Crystal record: Pr2MnGe3 (Fmmm)

The starting structure is that of LiSr2Ge3 (Fmmm), with Sr replaced by Pr, and Li replaced by Mn.

VASP relaxed the atoms and the lattice in PBE, with PBE PAW potentials (Mn_pv, Ge_d, Pr_3), a 520 eV cutoff, Gaussian smearing of 0.1 eV and 5×5×5 k-points along the computed cell's own vectors. The spins are collinear and spin–orbit coupling is left out, so no moment has an orbital part. An atom's moment is the part within a sphere round it, so the atoms' moments needn't add up to the cell's. In a test, such moments on V to Ni lay typically 0.2 to 0.4 μB from measured ordered moments. In a test, a search of spin orders like the one below ended with antiparallel spins for three in four known antiferromagnets, and with parallel ones for seven in eight ferromagnets.

Computing times, on virtual CPUs of a shared Intel Xeon server
Method | k-points | Work | Runs | Total CPU time
PBE (VASP) | 5×5×5 | 1 cell of 12 atoms, relaxed | 8 | 5.6 h
A total includes any relaxation, mostly from another method's geometry, and further runs for band edges, spin states, other properties or references, whose cells and meshes can differ.

The 4f electrons of Pr are frozen in the core, as in Pr³⁺, so no computed moment includes theirs. By Hund's rules the free ion has 3.2 μB, from spin and orbit together, and a crystal's field can lower that. The PBE formation energy is against the pure elements, each relaxed by the same method, and has no fitted corrections. In a test on known compounds, such values lay typically 0.05 eV per atom from measured enthalpies, and over 0.18 in one case of ten. It doesn't show whether the crystal is stable against other compounds.

The crystal is orthorhombic (Fmmm). Its 12-atom cell in extended XYZ format, in Å:
12
Lattice="0 4.256 7.416 4.2996 0 7.416 4.2996 4.256 0" pbc="T T T"
Mn 4.3 4.256 9.892
Mn 4.3 4.256 4.94
Ge 2.243 4.256 6.151
Ge 2.243 4.256 8.681
Ge 6.356 4.256 8.681
Ge 6.356 4.256 6.151
Ge 4.3 4.256 12.304
Ge 4.3 4.256 2.528
Pr 4.3 2.072 7.416
Pr 4.3 6.44 7.416
Pr 6.449 6.384 11.124
Pr 2.15 2.128 3.708

Spin moments in μB, without the 4f electrons of Pr, in the same order of atoms:
PBE: 3.08 −3.08 0.03 −0.03 −0.03 0.03 −0.04 0.04 0.00 0.00 0.00 0.00

Net spin moment of the 12-atom cell, without the 4f electrons of Pr: PBE gives 0.00 μB
Formation energy: PBE gives −0.572 eV/atom
Volume: PBE gives 22.62 Å³ per atom

In PBE the state given has antiparallel spins that cancel, and no gap or one of under 0.1 eV. Its spins started with sizes of 4 μB on Mn. The crystal was first relaxed from a start with parallel spins, and two other patterns of signs were then tried at that geometry. The lower lay 66 meV per atom of Mn below the first state, so it was relaxed in its turn and is the one given. The first had parallel spins, with a net moment of 6.43 μB for this cell. An order that wasn't tried may lie lower. The relaxation kept the symmetry of the atoms and their starting spins. Any distortions of under 0.02 Å were then averaged out.